Monoclinic Hf5MoC4N2 from first principles

This crystal was derived from Zr3C2N (P-3m1) by replacing 83.3% of the Zr by Hf in an ordered pattern, then replacing Zr by Mo.

How was it computed?
r2SCAN: meta-GGA DFT (VASP), gave the structure
PET-OMat-S: machine-learned potential, relaxed for itself
BEEF-vdW: plane-wave DFT (VASP), relaxed for itself

Computing times, on virtual CPUs of a shared Intel Xeon server
Method | k-points | One run
r2SCAN (VASP) | 9×6×9 | 3.3 min on 12 CPUs
BEEF-vdW (VASP) | 9×6×9 | 3.2 min on 8 CPUs
PET-OMat-S | n/a | under 1 s on 1 CPU
One run is the wall time to compute the 12-atom cell from scratch, at fixed geometry with those k-points, plus any analysis of its bands, orbitals and charges, which differs between methods.

The formation energy's elemental references include diamond-cubic C. BEEF-vdW is a GGA with nonlocal correlation for dispersion forces, fitted with surface chemistry in mind. The density of states is a broadened average over interpolated bands, and can be 20% or more from the value at the Fermi level itself.

Where are the atoms?
{"space_group": "C2/m (No. 12)", "abc_angstrom": [16.625, 3.226, 5.593], "angles": [90, 109.52, 90], "sites": [["C", "4i", 0.4154, 0, 0.0822], ["C", "4i", 0.0831, 0, 0.4183], ["N", "4i", 0.2507, 0, 0.2515], ["Hf", "2a", 0, 0, 0], ["Mo", "2d", 0, 0.5, 0.5], ["Hf", "4i", 0.1622, 0, 0.8255], ["Hf", "4i", 0.6617, 0, 0.3285]]}

What does the calculation predict?
Method | Formation energy (eV/atom) | Volume per atom (Å³) | Bulk modulus (GPa) | Density of states within 0.4 eV of E_F (states/eV per atom)
r2SCAN | −1.314 | 11.78 | n/a | 0.24
PET-OMat-S | −1.161 | 11.88 | 252 | n/a
BEEF-vdW | −1.110 | 11.92 | n/a | 0.26

It has no band gap in r2SCAN, and the states at the Fermi level are mainly Mo d and Hf d.

What is known of its stability?
At 0 K, PET-OMat-S finds no imaginary vibration in a supercell of 24 atoms.